Relaxed structures: SmNi2P2

Biaxial strain was applied to SmNi2P2 in the (001) plane. Positive strain is tensile. The atoms and the rest of the lattice relaxed, so that the only stress is the imposed one.

SmNi2P2 (Fmmm), spin-polarized, relaxed in PBEsol:
{"group": "Fmmm", "cell": {"a": 5.469, "b": 5.475, "c": 9.395}, "sites": [["Ni", "8f", 0.25, 0.25, 0.25], ["P", "8i", 0, 0, 0.3744], ["Sm", "4a", 0, 0, 0]]}

SmNi2P2 (Fmmm), +1% biaxial strain in the (001) plane, spin-polarized, relaxed in PBEsol:
{"group": "Fmmm", "cell": {"a": 5.523, "b": 5.53, "c": 9.315}, "sites": [["Ni", "8f", 0.25, 0.25, 0.25], ["P", "8i", 0, 0, 0.3736], ["Sm", "4a", 0, 0, 0]]}

SmNi2P2 (Fmmm), +2% biaxial strain in the (001) plane, spin-polarized, relaxed in PBEsol:
{"group": "Fmmm", "cell": {"a": 5.578, "b": 5.585, "c": 9.239}, "sites": [["Ni", "8f", 0.25, 0.25, 0.25], ["P", "8i", 0, 0, 0.3728], ["Sm", "4a", 0, 0, 0]]}

SmNi2P2 (Fmmm), +3% biaxial strain in the (001) plane, spin-polarized, relaxed in PBEsol:
{"group": "Fmmm", "cell": {"a": 5.633, "b": 5.639, "c": 9.167}, "sites": [["Ni", "8f", 0.25, 0.25, 0.25], ["P", "8i", 0, 0, 0.3719], ["Sm", "4a", 0, 0, 0]]}

SmNi2P2 (Fmmm), +3% biaxial strain in the (001) plane, other dimensions held, spin-polarized, relaxed in PBEsol:
{"group": "Fmmm", "cell": {"a": 5.633, "b": 5.639, "c": 9.395}, "sites": [["Ni", "8f", 0.25, 0.25, 0.25], ["P", "8i", 0, 0, 0.3712], ["Sm", "4a", 0, 0, 0]]}
